Relaxed structures: SbI3Cl8

The amount of Se in SbI3Cl8 was varied, by putting it in place of one I atom (next to 2 I) in cells of 36 and 24 atoms. In each cell the atoms and the lattice relaxed.

SbI3Cl8 (P-1), relaxed in r2SCAN+D3(BJ) (VASP):
{"group": "P-1", "cell": {"a": 7.05, "b": 7.055, "c": 7.696, "alpha": 88.79, "beta": 83.06, "gamma": 81.83}, "sites": [["Cl", "2i", 0.1134, 0.4667, 0.2002], ["Cl", "2i", 0.1699, 0.7795, 0.5119], ["Cl", "2i", 0.278, 0.2927, 0.5687], ["Cl", "2i", 0.4999, 0.7557, 0.0815], ["I", "1a", 0, 0, 0], ["I", "2i", 0.342, 0.7663, 0.8277], ["Sb", "1g", 0, 0.5, 0.5]]}

SbI3Cl8 (P-1), relaxed in rev-vdW-DF2 (VASP):
{"group": "P-1", "cell": {"a": 7.013, "b": 7.06, "c": 7.66, "alpha": 82.93, "beta": 88.29, "gamma": 82.12}, "sites": [["Cl", "2i", 0.2151, 0.8246, 0.4934], ["Cl", "2i", 0.2466, 0.4979, 0.9172], ["Cl", "2i", 0.2885, 0.2803, 0.5697], ["Cl", "2i", 0.4634, 0.1124, 0.1954], ["I", "1a", 0, 0, 0], ["I", "2i", 0.2322, 0.6568, 0.1766], ["Sb", "1f", 0.5, 0, 0.5]]}

Se substituting for I (next to 2 I) in SbI3Cl8 (P-1), 11.1% Se, spin-polarized, relaxed in r2SCAN+D3(BJ) (VASP):
36
Lattice="-0.4482 7.3579 -8.031 8.2667 -7.0396 0.1663 -5.0344 -6.3759 -7.691" pbc="T T T"
Se 1.634 -4.822 -15.365
Cl -3.387 -1.105 -12.256
Cl 3.461 -4.846 -11.98
Sb -5.203 -2.565 -11.801
Sb 1.881 -2.835 -11.521
Cl 1.512 -7.752 -11.415
Cl 0.18 -0.938 -11.393
Cl -1.149 2.675 -11.38
Cl 0.026 -4.458 -11.306
Cl 3.634 -9.512 -9.355
Cl 2.383 -2.845 -9.229
I -1.265 -1.315 -9.05
I 0.031 -8.022 -8.994
Cl -2.811 -5.617 -8.961
I 6.077 -1.12 -8.867
Cl 4.124 2.007 -8.604
Cl 5.416 -4.839 -8.39
I 0.737 0.329 -7.836
I 2.106 -6.465 -7.697
Cl -2.518 -1.509 -7.037
Cl 4.691 -1.339 -6.967
Cl -1.139 -8.147 -6.947
I -3.687 -5.455 -6.752
I 2.796 1.993 -6.548
Cl 1.943 -10.092 -6.414
I 4.148 -4.928 -6.395
Cl -0.632 3.678 -6.407
Cl 0.574 -3.301 -6.108
Cl 2.893 -1.719 -4.291
Cl 1.392 1.849 -4.315
Cl 4.076 -8.561 -4.042
Cl 2.614 -5.132 -4.033
Sb 1.088 -3.201 -3.81
Cl 6.39 -4.804 -3.455
Cl -0.357 -1.258 -3.531
Cl 1.661 -3.152 -1.51

Se substituting for I (next to 2 I) in SbI3Cl8 (P-1), 11.1% Se, spin-polarized, relaxed in rev-vdW-DF2 (VASP):
36
Lattice="-0.4565 7.3207 -8.0285 8.27 -7.0065 0.1722 -5.0214 -6.3214 -7.6742" pbc="T T T"
Se 1.63 -4.805 -15.369
Cl -3.355 -1.05 -12.23
Cl 3.496 -4.824 -11.945
Sb -5.203 -2.521 -11.785
Sb 1.883 -2.795 -11.52
Cl 1.473 -7.665 -11.412
Cl 0.127 -0.892 -11.403
Cl -1.178 2.628 -11.372
Cl 0.012 -4.456 -11.313
Cl 3.623 -9.421 -9.301
Cl 2.369 -2.804 -9.188
I -1.287 -1.311 -9.06
I 0.022 -7.974 -9
Cl -2.71 -5.499 -8.952
I 6.074 -1.116 -8.866
Cl 4.166 1.992 -8.604
Cl 5.436 -4.795 -8.407
I 0.737 0.328 -7.829
I 2.103 -6.417 -7.692
Cl -2.537 -1.522 -7.004
Cl -1.145 -8.11 -6.912
Cl 4.678 -1.348 -6.93
I -3.632 -5.384 -6.723
I 2.81 1.965 -6.503
Cl 1.962 -9.993 -6.367
I 4.171 -4.902 -6.369
Cl -0.618 3.65 -6.442
Cl 0.57 -3.301 -6.127
Cl 2.897 -1.669 -4.291
Cl 1.42 1.805 -4.29
Cl 4.107 -8.443 -4.01
Cl 2.656 -5.132 -4.01
Sb 1.087 -3.19 -3.804
Cl 6.37 -4.823 -3.46
Cl -0.395 -1.22 -3.521
Cl 1.663 -3.127 -1.476

Se substituting for I (next to 2 I) in SbI3Cl8 (P-1), 16.7% Se, spin-polarized, relaxed in r2SCAN+D3(BJ) (VASP):
24
Lattice="-5.7949 -6.6114 0.3075 6.3285 -0.7705 7.8693 -2.114 6.2447 7.5715" pbc="T T T"
I -4.458 -5.777 1.292
Cl 0.611 1.138 3.616
Cl -4.93 -1.85 3.73
Cl -1.314 -1.782 4.21
Cl -1.387 -5.212 4.295
Sb -6.726 -3.427 4.343
Cl -2.811 1.619 4.358
Cl 0.785 -3.6 6.284
Cl -0.32 3.149 6.317
I -2.778 -2.02 6.64
Cl -5.679 0.352 6.663
Cl 2.695 0.901 7.183
I -0.656 -0.552 7.845
Se 5.143 0.338 8.1
Cl -3.851 -2.073 8.747
Cl 3.107 -2.675 8.849
Cl -2.151 2.619 9.234
Cl -0.76 -4.141 9.312
I 1.374 0.938 9.275
Cl -0.006 4.178 11.237
Cl -0.139 0.749 11.391
Sb -1.807 2.663 11.557
Cl -1.969 -2.233 12.463
I 2.39 3.932 14.53

Se substituting for I (next to 2 I) in SbI3Cl8 (P-1), 16.7% Se, spin-polarized, relaxed in rev-vdW-DF2 (VASP):
24
Lattice="-5.7781 -6.5597 0.3173 6.3262 -0.791 7.852 -2.1276 6.2007 7.5459" pbc="T T T"
I -4.415 -5.734 1.313
Cl 0.63 1.104 3.626
Cl -4.898 -1.784 3.707
Cl -1.418 -5.209 4.241
Cl -1.358 -1.741 4.194
Sb -6.712 -3.391 4.316
Cl -2.844 1.59 4.347
Cl 0.752 -3.593 6.312
Cl -0.317 3.141 6.32
I -2.808 -2.017 6.614
Cl -5.623 0.386 6.633
Cl 2.721 0.852 7.138
I -0.663 -0.556 7.825
Se 5.117 0.257 8.053
Cl 3.097 -2.745 8.84
Cl -3.857 -2.071 8.773
Cl -2.114 2.628 9.167
Cl -0.764 -4.115 9.326
I 1.391 0.9 9.284
Cl 0.017 4.175 11.252
Cl -0.114 0.705 11.388
Sb -1.826 2.65 11.526
Cl -2 -2.191 12.429
I 2.382 3.855 14.469
